Crystal record: Bi3Pb (Cm)

This crystal was derived from Bi3Sb (Cm; itself made from Bi by substitution) by replacing Sb by Pb.

GPAW relaxed the cell in PBE, with GPAW's PBE PAW data sets, plane waves to 550 eV, Gaussian smearing of 0.1 eV. A copy was also relaxed with the machine-learned potential PET-OMat-S.

Computing times, on virtual CPUs of a shared server
Method | k-points | One run
PBE (GPAW) | 10×10×5 | 2.6 min on 8 CPUs
rSCAN (VASP) | 10×10×5 | not given
PET-OMat-S | n/a | under 1 s on 1 CPU
One run is the wall time to compute the 4-atom cell from scratch, at fixed geometry with those k-points, plus any analysis of its bands, orbitals and charges, which differs between methods.

A machine-learned potential finds that this structure, once disturbed, distorts and gains at least 12 meV per atom. The density of states is a broadened average over interpolated bands, and can be 20% or more from the value at the Fermi level itself. The Fermi velocity is from interpolated bands, which at times puts it 10 to 20% too low.

The crystal is monoclinic (Cm). Its primitive cell in POSCAR format:
Bi3Pb
1.0
4.1173 -2.2242 0.1004
4.1173 2.2242 0.1004
-2.2699 0 7.7484
Pb Bi
1 3
Direct
0.1405 0.1405 0.3899
0.6412 0.6412 0.8868
0.8619 0.8619 0.6133
0.3564 0.3564 0.11

At 0 K, PET-OMat-S finds almost no stiffness against one strain. In PBE it is unstable against its elements.

Method | Formation energy (eV/atom) | Volume per atom (Å³) | Density of states at E_F (states/eV per atom) | Mean Fermi velocity (10⁵ m/s)
PBE | 0.070 | 35.73 | 0.66 | 7.5
PET-OMat-S | 0.089 | 35.59 | n/a | n/a

It has no band gap in PBE, and the states at the Fermi level are mainly Bi p. With 13×13×7 k-points in place of 10×10×5, PBE gives a mean Fermi velocity of 8.2 × 10⁵ m/s.